Relaxed structures: La2NiCu

In La2NiCu, every La atom was replaced by Ca, Sr or Y. Each began in the structure of La2NiCu, and the atoms and the lattice relaxed within its symmetry.

La2NiCu (Amm2), relaxed in SCAN+rVV10 (VASP):
{"group": "Amm2", "cell": {"a": 4.466, "b": 3.848, "c": 10.896}, "sites": [["Cu", "2b", 0.5, 0, 0.5691], ["La", "2a", 0, 0, 0.0014], ["La", "2b", 0.5, 0, 0.2707], ["Ni", "2a", 0, 0, 0.6976]]}

La2NiCu (Amm2), relaxed in HSE06 (our DFT code):
{"group": "Amm2", "cell": {"a": 4.611, "b": 3.873, "c": 11.007}, "sites": [["Cu", "2b", 0.5, 0, 0.5666], ["La", "2a", 0, 0, 0.0049], ["La", "2b", 0.5, 0, 0.2709], ["Ni", "2a", 0, 0, 0.6964]]}

Ca2NiCu (Amm2), relaxed in r2SCAN (our DFT code):
{"group": "Amm2", "cell": {"a": 4.062, "b": 4.167, "c": 10.64}, "sites": [["Ca", "2a", 0, 0, 0.0065], ["Ca", "2b", 0.5, 0, 0.7235], ["Cu", "2b", 0.5, 0, 0.4214], ["Ni", "2a", 0, 0, 0.3098]]}

Ca2NiCu (Amm2), relaxed in HSE06 (our DFT code):
{"group": "Amm2", "cell": {"a": 4.241, "b": 4.07, "c": 10.689}, "sites": [["Ca", "2a", 0, 0, 0.9942], ["Ca", "2b", 0.5, 0, 0.2757], ["Cu", "2b", 0.5, 0, 0.5768], ["Ni", "2a", 0, 0, 0.6921]]}

Sr2NiCu (Amm2), relaxed in r2SCAN (our DFT code):
{"group": "Amm2", "cell": {"a": 4.23, "b": 4.417, "c": 11.543}, "sites": [["Cu", "2b", 0.5, 0, 0.4146], ["Ni", "2a", 0, 0, 0.3181], ["Sr", "2a", 0, 0, 0.0026], ["Sr", "2b", 0.5, 0, 0.7259]]}

Sr2NiCu (Amm2), relaxed in HSE06 (our DFT code):
{"group": "Amm2", "cell": {"a": 4.401, "b": 4.319, "c": 11.589}, "sites": [["Cu", "2b", 0.5, 0, 0.583], ["Ni", "2a", 0, 0, 0.6838], ["Sr", "2a", 0, 0, 0.9986], ["Sr", "2b", 0.5, 0, 0.2733]]}

Y2NiCu (Amm2), relaxed in LDA (GPAW):
{"group": "Amm2", "cell": {"a": 4.248, "b": 3.652, "c": 9.92}, "sites": [["Cu", "2b", 0.5, 0, 0.5642], ["Ni", "2a", 0, 0, 0.7056], ["Y", "2a", 0, 0, 0.995], ["Y", "2b", 0.5, 0, 0.2741]]}

Y2NiCu (Amm2), relaxed in r2SCAN (our DFT code):
{"group": "Amm2", "cell": {"a": 4.352, "b": 3.754, "c": 10.159}, "sites": [["Cu", "2b", 0.5, 0, 0.5651], ["Ni", "2a", 0, 0, 0.7044], ["Y", "2a", 0, 0, 0.9958], ["Y", "2b", 0.5, 0, 0.2735]]}

Y2NiCu (Amm2), relaxed in SCAN+rVV10 (VASP):
{"group": "Amm2", "cell": {"a": 4.31, "b": 3.756, "c": 10.068}, "sites": [["Cu", "2b", 0.5, 0, 0.5658], ["Ni", "2a", 0, 0, 0.7048], ["Y", "2a", 0, 0, 0.9952], ["Y", "2b", 0.5, 0, 0.273]]}

Y2NiCu (Amm2), relaxed in HSE06 (our DFT code):
{"group": "Amm2", "cell": {"a": 4.491, "b": 3.682, "c": 10.152}, "sites": [["Cu", "2b", 0.5, 0, 0.5619], ["Ni", "2a", 0, 0, 0.7069], ["Y", "2a", 0, 0, 0.9976], ["Y", "2b", 0.5, 0, 0.2724]]}

Y2NiCu (Amm2), held on the lattice of La2NiCu, relaxed in PBEsol (our DFT code):
{"group": "Amm2", "cell": {"a": 4.4, "b": 3.838, "c": 10.821}, "sites": [["Cu", "2b", 0.5, 0, 0.5693], ["Ni", "2a", 0, 0, 0.6968], ["Y", "2a", 0, 0, 0.0022], ["Y", "2b", 0.5, 0, 0.2706]]}

Y2NiCu (Amm2), held on the lattice of La2NiCu, relaxed in r2SCAN (our DFT code):
{"group": "Amm2", "cell": {"a": 4.479, "b": 3.861, "c": 11.143}, "sites": [["Cu", "2b", 0.5, 0, 0.5711], ["Ni", "2a", 0, 0, 0.6935], ["Y", "2a", 0, 0, 0.0054], ["Y", "2b", 0.5, 0, 0.2689]]}

Y2NiCu (Amm2), held on the lattice of La2NiCu, relaxed in HSE06 (our DFT code):
{"group": "Amm2", "cell": {"a": 4.611, "b": 3.872, "c": 11.009}, "sites": [["Cu", "2b", 0.5, 0, 0.5673], ["Ni", "2a", 0, 0, 0.6951], ["Y", "2a", 0, 0, 0.0076], ["Y", "2b", 0.5, 0, 0.2689]]}
